Relaxed structures: Ga2AlPAs2

In Ga2AlPAs2, every Al atom was replaced by B, In or Sb. Each began in the structure of Ga2AlPAs2, and the atoms and the lattice relaxed within its symmetry.

Ga2BPAs2 (Imm2), relaxed in PBEsol (VASP):
{"group": "Imm2", "cell": {"a": 3.677, "b": 11.214, "c": 5.356}, "sites": [["As", "4d", 0, 0.1501, 0.2215], ["B", "2a", 0, 0, 0.9927], ["Ga", "4d", 0, 0.3424, 0.0083], ["P", "2b", 0, 0.5, 0.2976]]}

Ga2SbPAs2 (Imm2), unstable to distortion according to a learned potential, relaxed in r2SCAN (VASP):
{"group": "Imm2", "cell": {"a": 3.997, "b": 12.995, "c": 5.869}, "sites": [["As", "4d", 0, 0.1859, 0.7268], ["Ga", "4d", 0, 0.3322, 0.9898], ["P", "2b", 0, 0.5, 0.8087], ["Sb", "2a", 0, 0, 0.0081]]}

Ga2SbPAs2 (Imm2), unstable to distortion according to a learned potential, relaxed in PBEsol (VASP):
{"group": "Imm2", "cell": {"a": 4.009, "b": 12.595, "c": 5.976}, "sites": [["As", "4d", 0, 0.183, 0.7241], ["Ga", "4d", 0, 0.3315, 0.9901], ["P", "2b", 0, 0.5, 0.8077], ["Sb", "2a", 0, 0, 0.0138]]}

Ga2SbPAs2 (Imm2), held on the lattice of Ga2AlPAs2, relaxed in r2SCAN (VASP):
{"group": "Imm2", "cell": {"a": 3.962, "b": 11.881, "c": 5.596}, "sites": [["As", "4d", 0, 0.1867, 0.7213], ["Ga", "4d", 0, 0.3342, 0.9991], ["P", "2b", 0, 0.5, 0.8026], ["Sb", "2a", 0, 0, 0.0065]]}

Ga2SbPAs2 (Imm2), held on the lattice of Ga2AlPAs2, relaxed in PBEsol (VASP):
{"group": "Imm2", "cell": {"a": 3.959, "b": 11.871, "c": 5.591}, "sites": [["As", "4d", 0, 0.1866, 0.2765], ["Ga", "4d", 0, 0.3356, 0.9997], ["P", "2b", 0, 0.5, 0.2014], ["Sb", "2a", 0, 0, 0.996]]}
